Relaxed structures: HfZrTi2O8

In HfZrTi2O8, every Ti atom was replaced by Si or Ge. Each began in the structure of HfZrTi2O8, and the atoms and the lattice relaxed within its symmetry.

HfZrTi2O8 (C2/m), unstable to distortion according to a learned potential, relaxed in r2SCAN:
{"group": "C2/m", "cell": {"a": 11.615, "b": 3.431, "c": 6.329, "beta": 101.77}, "sites": [["Hf", "2a", 0, 0, 0], ["O", "4i", 0.0604, 0.5, 0.185], ["O", "4i", 0.0751, 0, 0.7021], ["O", "4i", 0.185, 0.5, 0.5307], ["O", "4i", 0.1989, 0, 0.1097], ["Ti", "4i", 0.2392, 0.5, 0.2687], ["Zr", "2d", 0, 0.5, 0.5]]}

HfZrTi2O8 (C2/m), unstable to distortion according to a learned potential, relaxed in PBEsol:
{"group": "C2/m", "cell": {"a": 11.569, "b": 3.42, "c": 6.294, "beta": 101.8}, "sites": [["Hf", "2a", 0, 0, 0], ["O", "4i", 0.0605, 0.5, 0.1864], ["O", "4i", 0.075, 0, 0.7016], ["O", "4i", 0.1857, 0.5, 0.5329], ["O", "4i", 0.1985, 0, 0.1074], ["Ti", "4i", 0.2396, 0.5, 0.2684], ["Zr", "2d", 0, 0.5, 0.5]]}

HfZrSi2O8 (C2/m), relaxed in r2SCAN:
{"group": "C2/m", "cell": {"a": 14.633, "b": 3.044, "c": 6.873, "beta": 92.02}, "sites": [["Hf", "2a", 0, 0, 0], ["O", "4i", 0.0216, 0, 0.7071], ["O", "4i", 0.0945, 0.5, 0.0504], ["O", "4i", 0.1352, 0.5, 0.4284], ["O", "4i", 0.2275, 0, 0.185], ["Si", "4i", 0.1811, 0.5, 0.2228], ["Zr", "2d", 0, 0.5, 0.5]]}

HfZrGe2O8 (C2/m), unstable to distortion according to a learned potential, relaxed in r2SCAN:
{"group": "C2/m", "cell": {"a": 13.326, "b": 3.117, "c": 7.261, "beta": 115.49}, "sites": [["Ge", "4i", 0.2473, 0, 0.6745], ["Hf", "2a", 0, 0, 0], ["O", "4i", 0.0052, 0.5, 0.8206], ["O", "4i", 0.1078, 0, 0.6628], ["O", "4i", 0.1749, 0.5, 0.4815], ["O", "4i", 0.1826, 0, 0.1621], ["Zr", "2d", 0, 0.5, 0.5]]}

HfZrGe2O8 (C2/m), unstable to distortion according to a learned potential, relaxed in PBEsol:
{"group": "C2/m", "cell": {"a": 13.333, "b": 3.113, "c": 7.242, "beta": 115.53}, "sites": [["Ge", "4i", 0.2474, 0, 0.6757], ["Hf", "2a", 0, 0, 0], ["O", "4i", 0.0041, 0.5, 0.8192], ["O", "4i", 0.1069, 0, 0.6637], ["O", "4i", 0.1745, 0.5, 0.483], ["O", "4i", 0.1817, 0, 0.1587], ["Zr", "2d", 0, 0.5, 0.5]]}

HfZrGe2O8 (C2/m), held on the lattice of HfZrTi2O8, relaxed in r2SCAN:
{"group": "C2/m", "cell": {"a": 11.613, "b": 3.432, "c": 6.325, "beta": 101.71}, "sites": [["Ge", "4i", 0.2455, 0.5, 0.2754], ["Hf", "2a", 0, 0, 0], ["O", "4i", 0.0468, 0.5, 0.1863], ["O", "4i", 0.0899, 0, 0.7046], ["O", "4i", 0.1813, 0.5, 0.5096], ["O", "4i", 0.2004, 0, 0.1255], ["Zr", "2d", 0, 0.5, 0.5]]}

HfZrGe2O8 (C2/m), held on the lattice of HfZrTi2O8, relaxed in PBEsol:
{"group": "C2/m", "cell": {"a": 11.568, "b": 3.421, "c": 6.289, "beta": 101.75}, "sites": [["Ge", "4i", 0.2449, 0.5, 0.2733], ["Hf", "2a", 0, 0, 0], ["O", "4i", 0.0516, 0.5, 0.1866], ["O", "4i", 0.0864, 0, 0.7048], ["O", "4i", 0.1824, 0.5, 0.5165], ["O", "4i", 0.2007, 0, 0.1184], ["Zr", "2d", 0, 0.5, 0.5]]}
